Orthorhombic Al2B3N4As from first principles

Al2B3N4As was built from Al2B3N4P (Imm2; itself made from BN by substitution) by replacing P by As.

Our DFT code relaxed the cell in r2SCAN, with our DFT code's soft PAW datasets, plane waves to 500 eV, Gaussian smearing of 0.1 eV. That geometry also served for the hybrid HSE06 (our DFT code). A copy was also relaxed with PBEsol (our DFT code).

Computing times, on virtual CPUs of a shared AMD EPYC server
Method | k-points | One run
r2SCAN (our DFT code) | 10×10×10 | 1.7 min on 1 CPU
r2SCAN (VASP) | 10×10×10 | not given
PBEsol (our DFT code) | 10×10×10 | 63 s on 1 CPU
TASK (VASP) | 10×10×10 | not given
HISS (our DFT code) | 6×6×6 | 63 s on 2 CPUs
HSE06 (our DFT code) | 10×10×10 | 71 s on 8 CPUs
One run is the wall time to compute the 10-atom cell from scratch, at fixed geometry with those k-points, plus any analysis of its bands, orbitals and charges, which differs between methods.

The hardness isn't simulated, but is estimated as 0.151 times the shear modulus, by Teter's empirical rule. In tests on known covalent crystals, that was typically within 20% of the measured hardness, and at times 50% off. It leaves out the hardening of real samples by alloying, dopants and other defects.

The crystal is orthorhombic (Imm2). Its primitive cell in extended XYZ format, in Å:
10
Lattice="0 -2.9352 0 -2.9429 0 0 1.4715 -1.4676 -10.5348" pbc="T T T"
B -1.471 -1.468 -10.488
B -1.471 -1.468 -6.185
B 0 -2.935 -8.797
N -1.471 -2.935 -0.788
N 0 -1.468 -3.068
N -1.471 -2.935 -5.34
N -1.471 -2.935 -9.647
Al -1.471 -1.468 -1.93
Al 0 -2.935 -4.207
As 0 -1.468 -7.492

At 0 K, PBEsol finds no imaginary vibration at the zone centre.

Property | Method and value
Band gap (eV) | r2SCAN gives 0.79, HSE06 gives 1.28, PBEsol gives 0.11
Formation energy (eV/atom) | r2SCAN gives −0.720, PBEsol gives −0.680
Volume per atom (Å³) | r2SCAN gives 9.10, PBEsol gives 9.05
Bulk modulus (GPa) | PBEsol gives 225
Vickers hardness estimate (GPa) | PBEsol gives 24.1
Shear modulus (GPa) | PBEsol gives 159

In r2SCAN the gap is nearly direct; the valence edge is mainly As p and B p; the conduction edge is mainly B p and N s. The hybrid HISS in our DFT code disagrees on the band gap, giving 1.75 eV.